Relaxed structures: Sn2Ge2SeTe3

A uniaxial stress strained Sn2Ge2SeTe3 along [001]. Positive strain is tensile. Indices refer to the conventional cell of the ordered crystal (Cm). The atoms and the rest of the lattice relaxed, so that the only stress is the imposed one.

Sn2Ge2SeTe3 (Cm), -1% uniaxial strain along [001], relaxed in PBE (Quantum ESPRESSO):
{"group": "Cm", "cell": {"a": 14.475, "b": 4.313, "c": 7.681, "beta": 101.45}, "sites": [["Ge", "2a", 0.2484, 0.5, 0.254], ["Ge", "2a", 0.4978, 0, 0.5008], ["Se", "2a", 0.3735, 0.5, 0.6425], ["Sn", "2a", 0.2621, 0, 0.739], ["Sn", "2a", 0.4963, 0.5, 0.9887], ["Te", "2a", 0.1098, 0, 0.4016], ["Te", "2a", 0.1278, 0.5, 0.9072], ["Te", "2a", 0.3632, 0, 0.1713]]}

Sn2Ge2SeTe3 (Cm), -2% uniaxial strain along [001], relaxed in PBE (Quantum ESPRESSO):
{"group": "Cm", "cell": {"a": 14.505, "b": 4.318, "c": 7.604, "beta": 101.1}, "sites": [["Ge", "2a", 0.2488, 0.5, 0.2556], ["Ge", "2a", 0.4983, 0, 0.5025], ["Se", "2a", 0.373, 0.5, 0.6407], ["Sn", "2a", 0.2623, 0, 0.74], ["Sn", "2a", 0.4965, 0.5, 0.9894], ["Te", "2a", 0.1095, 0, 0.4006], ["Te", "2a", 0.1275, 0.5, 0.9058], ["Te", "2a", 0.3631, 0, 0.1703]]}

Sn2Ge2SeTe3 (Cm), -3% uniaxial strain along [001], relaxed in PBE (Quantum ESPRESSO) (doubtful):
{"group": "Cm", "cell": {"a": 14.602, "b": 4.316, "c": 7.526, "beta": 101.01}, "sites": [["Ge", "2a", 0.2475, 0, 0.738], ["Ge", "2a", 0.4994, 0, 0.4933], ["Se", "2a", 0.1306, 0, 0.3652], ["Sn", "2a", 0.0023, 0, 0.0098], ["Sn", "2a", 0.2377, 0.5, 0.2583], ["Te", "2a", 0.1374, 0.5, 0.8316], ["Te", "2a", 0.374, 0, 0.0968], ["Te", "2a", 0.392, 0.5, 0.602]]}

Sn2Ge2SeTe3 (Cm), -3% uniaxial strain along [001], other dimensions held, relaxed in PBE (Quantum ESPRESSO):
{"group": "Cm", "cell": {"a": 14.43, "b": 4.309, "c": 7.526, "beta": 101.45}, "sites": [["Ge", "2a", 0.0002, 0.5, 0.4931], ["Ge", "2a", 0.2487, 0, 0.7382], ["Se", "2a", 0.1292, 0, 0.3658], ["Sn", "2a", 0.0033, 0, 0.0101], ["Sn", "2a", 0.2378, 0.5, 0.2584], ["Te", "2a", 0.1371, 0.5, 0.8308], ["Te", "2a", 0.3735, 0, 0.097], ["Te", "2a", 0.3912, 0.5, 0.6017]]}
